Crystal record: Mn6MgInC2 (Fm-3m)

Mn6MgInC2 was derived from Mn3InC (Pm-3m) by replacing 50% of the In by Mg in an ordered pattern.

How was it computed?
PBEsol: plane-wave DFT (VASP), gave the structure
PET-OMat-S: machine-learned potential, relaxed for itself
r2SCAN: meta-GGA DFT (VASP), relaxed for itself

Computing times, on virtual CPUs of a shared Intel Xeon server
Method | k-points | One run
PBEsol (VASP) | 7×7×7 | 3.5 min on 2 CPUs
r2SCAN (VASP) | 7×7×7 | 2.8 min on 4 CPUs
PET-OMat-S | n/a | under 1 s on 1 CPU
One run is the wall time to compute the 10-atom cell from scratch, at fixed geometry with those k-points, plus any analysis of its bands, orbitals and charges, which differs between methods.

The formation energy's elemental references include diamond-cubic C and antiferromagnetic fcc Mn. The density of states is a broadened average over interpolated bands, and can be 20% or more from the value at the Fermi level itself. Bulk Mn6MgInC2 was computed with parallel spins. At its relaxed geometry under PBEsol, one antiparallel start ends about 35 meV per magnetic atom higher, and no other order was tried.

Where are the atoms?
The crystal is cubic (Fm-3m). Its primitive cell in fractional coordinates:
a, b, c = 5.443, 5.443, 5.443 Å; α, β, γ = 60°, 60°, 90°
C 0 0 0
C 0.5 0.5 0
Mn 0.75 0.75 0.5
Mn 0.25 0.25 0.5
Mn 0.25 0.25 0
Mn 0.75 0.75 0
Mn 0.25 0.75 0
Mn 0.75 0.25 0
Mg 0.25 0.75 0.5
In 0.75 0.25 0.5

What does the calculation predict?
Formation energy (eV/atom): PBEsol gives −0.023, PET-OMat-S gives −0.057
Spin moment per atom (μB): PBEsol gives 0.95, r2SCAN gives 2.01
Volume per atom (Å³): PBEsol gives 11.40, PET-OMat-S gives 11.95
Bulk modulus (GPa): PBEsol gives 175, PET-OMat-S gives 114
Density of states within 0.4 eV of E_F (states/eV per atom): PBEsol gives 0.94, r2SCAN gives 0.44

It has no band gap in PBEsol, and the states at the Fermi level are mainly Mn d. In Quantum ESPRESSO, PBEsol gives a bulk modulus of 126 GPa.

What is known of its stability?
At 0 K, PET-OMat-S finds no imaginary vibration in a supercell of 80 atoms. Its PBEsol energy of mixing from Mn3InC and Mn3MgC in the Pm-3m structure is −5 meV/atom.